Relaxed structures: Ti2Mo2C3Si

The amount of Hf in Ti2Mo2C3Si was varied, by putting it in place of one Mo atom in cells of 48 and 16 atoms. In each cell the atoms and the lattice relaxed.

Hf substituting for Mo in Ti2Mo2C3Si (P63/mmc), 8.33% Hf, relaxed in PBE (VASP):
{"group": "P31m", "cell": {"a": 5.339, "c": 22.878}, "sites": [["C", "1a", 0, 0, 0.1144], ["C", "1a", 0, 0, 0.3877], ["C", "2b", "1/3", "2/3", 0.114], ["C", "2b", "1/3", "2/3", 0.3877], ["C", "3c", 0, 0.3333, 0.4997], ["C", "3c", 0, 0.3433, 0.0023], ["C", "3c", 0, 0.6655, 0.8861], ["C", "3c", 0, 0.6668, 0.6116], ["Hf", "1a", 0, 0, 0.9463], ["Mo", "1a", 0, 0, 0.5578], ["Mo", "2b", "1/3", "2/3", 0.5579], ["Mo", "2b", "1/3", "2/3", 0.9399], ["Mo", "3c", 0, 0.6622, 0.0593], ["Mo", "3c", 0, 0.6676, 0.4414], ["Si", "1a", 0, 0, 0.7485], ["Si", "2b", "1/3", "2/3", 0.7489], ["Si", "3c", 0, 0.6665, 0.2508], ["Ti", "3c", 0, 0.33, 0.8372], ["Ti", "3c", 0, 0.3331, 0.1618], ["Ti", "3c", 0, 0.3333, 0.6597], ["Ti", "3c", 0, 0.3334, 0.3396]]}

Hf substituting for Mo in Ti2Mo2C3Si (P63/mmc), 25% Hf, relaxed in PBE (VASP):
16
Lattice="-1.5506 -2.6858 0 3.1012 0 0 0 0 22.9419" pbc="T T T"
C 0 0 0.142
Mo 1.551 -0.895 1.4
C 0 -1.791 2.68
Ti 0 0 3.759
Si 1.551 -0.895 5.783
Ti 0 0 7.805
C 0 -1.791 8.901
Mo 1.551 -0.895 10.121
C 0 0 11.447
Mo 0 -1.791 12.773
C 1.551 -0.895 14.001
Ti 0 0 15.089
Si 0 -1.791 17.133
Ti 0 0 19.108
C 1.551 -0.895 20.268
Hf 0 -1.791 21.653
